Relaxed structures: LiInTe2

Films of LiInTe2 with (110) faces were cut to different thicknesses. Each has the bulk's composition, and bare surfaces. The in-plane lattice was held at the bulk's, and all atoms relaxed.

The (110) surface of LiInTe2 (I-42d), 11.5 Å film, relaxed in PBE (GPAW):
20
Lattice="7.8758 -0.0006 0 -2.4767 7.4763 0 0 0 22.2831" pbc="T T F"
Te 6.612 0.892 6.146
Te 1.43 4.678 6.508
Li 1.709 7.454 6.94
In -0.983 3.379 7.088
Li 7.694 0.115 8.576
Te 2.494 0.98 8.831
In 2.656 3.804 8.89
Te 5.313 4.813 8.89
Te 6.531 0.97 11.027
In 3.844 0.068 11.142
Li 6.585 3.775 11.142
Te 1.355 4.709 11.256
In 7.799 0.02 13.393
Te 5.2 4.657 13.393
Te 2.554 1.062 13.453
Li 2.533 3.874 13.707
In -0.818 3.609 15.195
Li 1.56 7.248 15.344
Te 6.585 0.909 15.776
Te 1.455 4.657 16.137

The (110) surface of LiInTe2 (I-42d), 13.8 Å film, relaxed in PBE (GPAW):
24
Lattice="7.8758 -0.0006 0 -2.4767 7.4763 0 0 0 24.5886" pbc="T T F"
Te 6.604 0.875 6.164
Te 1.444 4.657 6.454
Li 1.707 7.424 6.98
In -0.964 3.369 7.082
Li 7.708 0.103 8.582
In 2.681 3.796 8.833
Te 2.503 0.97 8.884
Te 5.333 4.802 8.888
Te 6.531 0.98 11.025
In 3.857 0.057 11.203
Li 6.589 3.775 11.169
Te 1.342 4.699 11.169
In 7.795 0.056 13.386
Li 2.651 3.776 13.419
Te 5.28 4.699 13.42
Te 2.593 0.981 13.563
Te 6.441 0.97 15.704
Te 1.395 4.802 15.7
In -1.257 3.796 15.756
Li 3.771 0.104 16.007
In 2.974 3.369 17.507
Li -2.231 7.424 17.608
Te 5.382 4.657 18.134
Te 2.666 0.876 18.424
